Relaxed structures: WMoO6

Biaxial strain was applied to WMoO6 in the (001) plane. Positive strain is tensile. Indices refer to the conventional cell of the ordered crystal (P21). The atoms and the rest of the lattice relaxed, so that the only stress is the imposed one.

WMoO6 (P21), relaxed in r2SCAN (VASP):
{"group": "P2_1", "cell": {"a": 3.936, "b": 7.586, "c": 7.362, "beta": 90.02}, "sites": [["Mo", "2a", 0.0726, 0.2846, 0.5044], ["O", "2a", 0.0023, 0.7079, 0.7454], ["O", "2a", 0.0028, 0.2894, 0.7517], ["O", "2a", 0.006, 0.4892, 0.0399], ["O", "2a", 0.0116, 0.5081, 0.4579], ["O", "2a", 0.4901, 0.2363, 0.0007], ["O", "2a", 0.4909, 0.7631, 0.4991], ["W", "2a", 0.0612, 0.7213, 0.9945]]}

WMoO6 (P21), -1% biaxial strain in the (001) plane, relaxed in r2SCAN (VASP):
{"group": "P2_1", "cell": {"a": 3.898, "b": 7.519, "c": 7.562, "beta": 90.04}, "sites": [["Mo", "2a", 0.0679, 0.2718, 0.5222], ["O", "2a", 0.0026, 0.9957, 0.9663], ["O", "2a", 0.0048, 0.7107, 0.7421], ["O", "2a", 0.0077, 0.2801, 0.7553], ["O", "2a", 0.0088, 0.4981, 0.4671], ["O", "2a", 0.4905, 0.7493, 0.4924], ["O", "2a", 0.4912, 0.2438, 0.0071], ["W", "2a", 0.0539, 0.7504, 0.9746]]}

WMoO6 (P21), -2% biaxial strain in the (001) plane, relaxed in r2SCAN (VASP):
{"group": "P2_1", "cell": {"a": 3.859, "b": 7.443, "c": 7.699, "beta": 90.42}, "sites": [["Mo", "2a", 0.0687, 0.2301, 0.4707], ["O", "2a", 0.0009, 0.0026, 0.9657], ["O", "2a", 0.0068, 0.0016, 0.5329], ["O", "2a", 0.0192, 0.2894, 0.7421], ["O", "2a", 0.0197, 0.2155, 0.2444], ["O", "2a", 0.4837, 0.7542, 0.0072], ["O", "2a", 0.4838, 0.7518, 0.5083], ["W", "2a", 0.0536, 0.2549, 0.969]]}

WMoO6 (P21), -3% biaxial strain in the (001) plane, relaxed in r2SCAN (VASP):
{"group": "P2_1", "cell": {"a": 3.82, "b": 7.367, "c": 7.754, "beta": 90.41}, "sites": [["Mo", "2a", 0.067, 0.2322, 0.4669], ["O", "2a", 0.0006, 0.0007, 0.959], ["O", "2a", 0.0052, 0.0028, 0.5384], ["O", "2a", 0.0241, 0.2954, 0.7421], ["O", "2a", 0.0251, 0.2076, 0.2441], ["O", "2a", 0.4802, 0.7544, 0.5084], ["O", "2a", 0.4804, 0.7529, 0.0066], ["W", "2a", 0.0504, 0.2541, 0.9652]]}

WMoO6 (P21), -3% biaxial strain in the (001) plane, relaxed in PBEsol (VASP):
{"group": "P2_1", "cell": {"a": 3.783, "b": 7.374, "c": 7.739, "beta": 90.23}, "sites": [["Mo", "2a", 0.0607, 0.2329, 0.4675], ["O", "2a", 0.0009, 0.0004, 0.9601], ["O", "2a", 0.0044, 0.0025, 0.5362], ["O", "2a", 0.0222, 0.2926, 0.7409], ["O", "2a", 0.0238, 0.2099, 0.2432], ["O", "2a", 0.4792, 0.7556, 0.508], ["O", "2a", 0.4815, 0.7538, 0.0057], ["W", "2a", 0.04, 0.2523, 0.9657]]}

WMoO6 (P21), -3% biaxial strain in the (001) plane, other dimensions held, relaxed in r2SCAN (VASP):
{"group": "P2_1", "cell": {"a": 3.82, "b": 7.367, "c": 7.355, "beta": 90.01}, "sites": [["Mo", "2a", 0.0642, 0.279, 0.5154], ["O", "2a", 0.0026, 0.4939, 0.0576], ["O", "2a", 0.0032, 0.3084, 0.7545], ["O", "2a", 0.0054, 0.6885, 0.7423], ["O", "2a", 0.0085, 0.5033, 0.44], ["O", "2a", 0.484, 0.2452, 0.0025], ["O", "2a", 0.485, 0.7516, 0.4965], ["W", "2a", 0.0508, 0.73, 0.9823]]}

WMoO6 (P21), -3% biaxial strain in the (001) plane, other dimensions held, relaxed in PBEsol (VASP):
{"group": "P2_1", "cell": {"a": 3.783, "b": 7.374, "c": 7.427, "beta": 90.02}, "sites": [["Mo", "2a", 0.0568, 0.2759, 0.5188], ["O", "2a", 0.0013, 0.4959, 0.0549], ["O", "2a", 0.0041, 0.6908, 0.7419], ["O", "2a", 0.0041, 0.3059, 0.7547], ["O", "2a", 0.0066, 0.5015, 0.4436], ["O", "2a", 0.4849, 0.7478, 0.4963], ["O", "2a", 0.4867, 0.2483, 0.002], ["W", "2a", 0.0378, 0.734, 0.9789]]}
